Orthorhombic BaPt2CuAgAu from first principles

BaPt2CuAgAu was built from BaPt2Au3 (P6/mmm) by replacing 66.7% of the Au by Cu in an ordered pattern, then making a 2 + 2 superlattice of Cu and Ag (010) planes ({10-10} on the underlying hexagonal axes).

How was it computed?
r2SCAN: meta-GGA DFT, gave the structure
HSE06: hybrid DFT, relaxed for itself
PBEsol: plane-wave DFT, relaxed for itself
PET-OMAD-S: machine-learned potential, relaxed for itself

Computing times, on virtual CPUs of a shared AMD EPYC server
Method | k-points | One run
r2SCAN | 6×4×3 | 4.3 min on 2 CPUs
PBEsol | 6×4×3 | 3.5 min on 2 CPUs
r2SCAN+rVV10 | 6×4×3 | 78 s on 4 CPUs
HSE06 | 6×4×3 | 2.1 min on 16 CPUs
PET-OMAD-S | n/a | under 1 s on 1 CPU
One run is the wall time to compute the 24-atom cell from scratch, at fixed geometry with those k-points, plus any analysis of its bands, orbitals and charges, which differs between methods.

HSE06 tends to make a metal's bands too wide and its moments too large, so a GGA is often nearer to measurement. The density of states is a broadened average over interpolated bands, and can be 20% or more from the value at the Fermi level itself.

Where are the atoms?
The crystal is orthorhombic, Pma2 (No. 28), with a = 8.690 Å, b = 5.690 Å, c = 9.691 Å. Its sites are Ba 2a (0, 0, 0.999), 2b (0, 1/2, 0.502); Pt 2a (0, 0, 0.640), 2b (0, 1/2, 0.184), 2b (0, 1/2, 0.834), 2a (0, 0, 0.340); Ag 2c (1/4, 0.488, 0.008), 2c (3/4, 0.246, 0.744); Cu 2c (1/4, 0.012, 0.492), 2c (1/4, 0.247, 0.258); Au 2c (1/4, 0.246, 0.743), 2c (3/4, 0.244, 0.256).

What does the calculation predict?
Method | Formation energy (eV/atom) | Volume per atom (Å³) | Bulk modulus (GPa) | Density of states within 0.4 eV of E_F (states/eV per atom)
r2SCAN | −0.384 | 19.97 | n/a | 0.33
HSE06 | −0.394 | 20.12 | n/a | 0.23
PBEsol | −0.317 | 19.32 | n/a | 0.39
PET-OMAD-S | −0.286 | 19.36 | 108 | n/a

It has no band gap in r2SCAN. It has none in HSE06 either.

What is known of its stability?
At 0 K, PBEsol finds a vibration that is very soft or unstable.